Trigonal SrBa3S4 from first principles

SrBa3S4 was modelled from SrPb3S4 (R-3m) by replacing Pb by Ba.

Our DFT code relaxed the cell in r2SCAN, with our DFT code's soft PAW datasets, plane waves to 500 eV, Gaussian smearing of 0.02 eV. That geometry also served for the hybrid HSE06 (our DFT code). A copy was also relaxed with PBEsol (our DFT code) and the machine-learned potential SevenNet-0.

Computing times, on virtual CPUs of a shared AMD EPYC server
Method | k-points | One run
r2SCAN (our DFT code) | 6×6×6 | 41 s on 1 CPU
PBEsol (our DFT code) | 6×6×6 | 21 s on 1 CPU
LAK (VASP) | 6×6×6 | not given
mTASK (VASP) | 6×6×6 | not given
HSE06 (our DFT code) | 4×4×4 | 32 s on 2 CPUs
DD-RSH-CAM (our DFT code) | 4×4×4 | 57 s on 2 CPUs
SevenNet-0 | n/a | under 1 s on 1 CPU
One run is the wall time to compute the 8-atom cell from scratch, at fixed geometry with those k-points, plus any analysis of its bands, orbitals and charges, which differs between methods. One run of DD-RSH-CAM (our DFT code) leaves out the run for its permittivity.

The formation energy's elemental references include the S8 molecule.

The crystal is trigonal (R-3m). Its primitive cell in extended XYZ format, in Å:
8
Lattice="3.8735 2.2364 0 0 -4.4727 0 -1.2912 2.2364 -14.6425" pbc="T T T"
S 2.582 0 -9.202
S 0 0 -5.441
S 1.291 2.236 -12.961
S 1.291 -2.236 -1.681
Sr 0 0 0
Ba 1.291 2.236 -7.321
Ba 2.582 0 -3.56
Ba 0 0 -11.082

Ba has 6 S at 3.19 Å; Sr has 6 S at 3.08 Å.

Property | r2SCAN | HSE06 | PBEsol | SevenNet-0
Band gap (eV) | 2.60 | 3.15 | 2.05 | n/a
Formation energy (eV/atom) | −2.448 | n/a | −2.165 | −2.129
Volume per atom (Å³) | 31.71 | n/a | 30.40 | 32.06
Mean static permittivity | 12.5 | n/a | 13.9 | n/a
Bulk modulus (GPa) | n/a | n/a | 48 | 42
Harmonic-mean electron mass (m_e) | 0.448 | n/a | 0.425 | n/a
Harmonic-mean hole mass (m_e) | 0.62 | n/a | 0.55 | n/a
Long-wavelength refractive index | 2.09 | n/a | 2.23 | n/a
Shear modulus (GPa) | n/a | n/a | 27 | 23

In r2SCAN the gap is indirect; the valence edge is mainly S p; the conduction edge is mainly Ba d. mTASK in the program VASP disagrees on the harmonic-mean hole mass, giving 0.91 m_e.

At 0 K, r2SCAN finds no imaginary vibration at the zone centre.